Relaxed structures: Ga3NPAs

Films of Ga3NPAs with (100) faces were cut to different thicknesses. Each has the bulk's composition, and bare surfaces. Indices refer to the conventional cell of the ordered crystal (Imm2). On the tetragonal axes of the simpler crystal in which P and As aren't told apart, (100) is of the type {100}. The in-plane lattice was held at the bulk's, and all atoms relaxed.

Ga3NPAs (Imm2), relaxed in HSE06 (VASP):
{"group": "Imm2", "cell": {"a": 3.7, "b": 3.7, "c": 15.487}, "sites": [["As", "2b", 0, 0.5, 0.9258], ["Ga", "2a", 0, 0, 0.0231], ["Ga", "2a", 0, 0, 0.329], ["Ga", "2a", 0, 0, 0.6479], ["N", "2b", 0, 0.5, 0.5857], ["P", "2b", 0, 0.5, 0.2387]]}

The (100) surface of Ga3NPAs (Imm2), 3.7 Å film, relaxed in HSE06 (VASP):
12
Lattice="15.4864 0 0 0 3.6998 0 0 0 14.8474" pbc="T T F"
As 2.052 0 5.41
Ga 15.193 0 5.894
P 11.265 0 5.978
N 14.429 1.85 5.999
Ga 12.59 1.85 6.129
Ga 2.545 1.85 6.809
Ga 10.288 0 8.039
Ga 4.846 0 8.719
N 6.686 0 8.849
P 3.522 1.85 8.869
Ga 7.45 1.85 8.953
As 9.795 1.85 9.437

The (100) surface of Ga3NPAs (Imm2), 3.7 Å film, relaxed in PBEsol (VASP):
12
Lattice="15.4393 0 0 0 3.6953 0 0 0 14.8474" pbc="T T F"
As 2.06 0 5.54
P 11.229 0 5.834
Ga 15.154 0 6.027
Ga 12.54 1.848 6.098
N 14.386 1.848 6.114
Ga 2.528 1.848 6.955
Ga 10.247 0 7.893
Ga 4.821 0 8.75
N 6.666 0 8.733
Ga 7.435 1.848 8.821
P 3.51 1.848 9.014
As 9.78 1.848 9.308

The (100) surface of Ga3NPAs (Imm2), 3.7 Å film, relaxed in r2SCAN (VASP):
12
Lattice="15.4572 0 0 0 3.7022 0 0 0 14.8474" pbc="T T F"
As 2.053 0 5.425
Ga 15.169 0 5.908
P 11.245 0 5.975
N 14.404 1.851 6.011
Ga 12.557 1.851 6.131
Ga 2.536 1.851 6.819
Ga 10.264 0 8.028
Ga 4.829 0 8.716
N 6.675 0 8.836
P 3.516 1.851 8.873
Ga 7.441 1.851 8.939
As 9.782 1.851 9.422

The (100) surface of Ga3NPAs (Imm2), 5.5 Å film, relaxed in HSE06 (VASP):
18
Lattice="15.4864 0 0 0 3.6998 0 0 0 16.6948" pbc="T T F"
As 0.99 0 6.084
P 11.906 0 6.228
N 6.536 0 6.713
Ga 2.295 1.85 6.744
Ga 7.274 1.85 6.761
Ga 13.07 1.85 6.888
Ga 5.459 0 8.347
Ga 10.734 0 8.347
Ga 15.366 0 8.347
P 4.01 1.85 8.347
As 9.183 1.85 8.347
N 14.351 1.85 8.347
Ga 13.07 1.85 9.807
Ga 7.274 1.85 9.934
N 6.536 0 9.982
Ga 2.295 1.85 9.951
P 11.906 0 10.466
As 0.99 0 10.611

The (100) surface of Ga3NPAs (Imm2), 5.5 Å film, relaxed in PBEsol (VASP):
18
Lattice="15.4393 0 0 0 3.6953 0 0 0 16.6948" pbc="T T F"
As 0.967 0 6.072
P 11.882 0 6.209
N 6.479 0 6.687
Ga 2.257 1.848 6.786
Ga 7.207 1.848 6.767
Ga 13.062 1.848 6.892
Ga 5.437 0 8.347
Ga 10.822 0 8.347
Ga 15.37 0 8.347
P 3.997 1.848 8.347
As 9.15 1.848 8.347
N 14.33 1.848 8.347
Ga 13.062 1.848 9.803
Ga 2.257 1.848 9.908
Ga 7.207 1.848 9.928
N 6.479 0 10.008
P 11.882 0 10.485
As 0.967 0 10.623

The (100) surface of Ga3NPAs (Imm2), 5.5 Å film, relaxed in r2SCAN (VASP):
18
Lattice="15.4572 0 0 0 3.7022 0 0 0 16.6948" pbc="T T F"
As 1 0 6.086
P 11.882 0 6.23
N 6.502 0 6.696
Ga 2.299 1.851 6.745
Ga 7.261 1.851 6.756
Ga 13.04 1.851 6.884
Ga 5.44 0 8.347
Ga 10.716 0 8.347
Ga 15.35 0 8.347
P 4.008 1.851 8.347
As 9.168 1.851 8.347
N 14.328 1.851 8.347
Ga 13.04 1.851 9.811
Ga 2.299 1.851 9.95
Ga 7.261 1.851 9.939
N 6.502 0 9.999
P 11.882 0 10.465
As 1 0 10.609

The (100) surface of Ga3NPAs (Imm2), 7.4 Å film, relaxed in HSE06 (VASP):
24
Lattice="15.4864 0 0 0 3.6998 0 0 0 18.5423" pbc="T T F"
P 12.17 0 6.201
As 0.903 0 6.285
N 6.407 0 6.64
Ga 7.09 1.85 6.611
Ga 2.197 1.85 6.988
Ga 13.161 1.85 7.135
Ga 10.598 0 7.95
As 9.08 1.85 7.985
Ga 5.398 0 8.277
P 3.978 1.85 8.45
Ga 15.35 0 8.541
N 14.33 1.85 8.65
N 6.586 0 9.892
Ga 7.607 1.85 10.001
P 11.721 0 10.093
Ga 13.141 1.85 10.265
As 1.337 0 10.557
Ga 2.855 1.85 10.592
Ga 5.417 0 11.407
Ga 9.94 0 11.554
Ga 14.833 0 11.931
N 14.151 1.85 11.902
P 4.427 1.85 12.341
As 8.646 1.85 12.258

The (100) surface of Ga3NPAs (Imm2), 7.4 Å film, relaxed in PBEsol (VASP):
24
Lattice="15.4393 0 0 0 3.6953 0 0 0 18.5423" pbc="T T F"
P 12.189 0 6.188
As 0.871 0 6.323
N 6.325 0 6.605
Ga 6.989 1.848 6.57
Ga 2.177 1.848 7.026
Ga 13.17 1.848 7.152
Ga 10.606 0 7.918
As 9.05 1.848 7.893
Ga 5.373 0 8.272
P 3.954 1.848 8.481
Ga 15.338 0 8.609
N 14.313 1.848 8.688
N 6.593 0 9.854
Ga 7.619 1.848 9.933
P 11.673 0 10.061
Ga 13.092 1.848 10.271
As 1.33 0 10.649
Ga 2.887 1.848 10.624
Ga 5.45 0 11.39
Ga 9.897 0 11.516
N 14.044 1.848 11.937
Ga 14.709 0 11.972
As 8.591 1.848 12.22
P 4.469 1.848 12.354

The (100) surface of Ga3NPAs (Imm2), 7.4 Å film, relaxed in r2SCAN (VASP):
24
Lattice="15.4572 0 0 0 3.7022 0 0 0 18.5423" pbc="T T F"
P 12.148 0 6.199
As 0.912 0 6.289
N 6.372 0 6.638
Ga 7.07 1.851 6.614
Ga 2.2 1.851 6.99
Ga 13.139 1.851 7.12
Ga 10.579 0 7.945
As 9.064 1.851 7.976
Ga 5.376 0 8.29
Ga 15.335 0 8.543
P 3.967 1.851 8.46
N 14.31 1.851 8.644
N 6.581 0 9.898
Ga 7.606 1.851 9.999
P 11.695 0 10.082
Ga 13.105 1.851 10.253
As 1.336 0 10.566
Ga 2.851 1.851 10.598
Ga 5.41 0 11.422
Ga 9.928 0 11.553
Ga 14.799 0 11.929
N 14.1 1.851 11.904
P 4.419 1.851 12.344
As 8.641 1.851 12.253
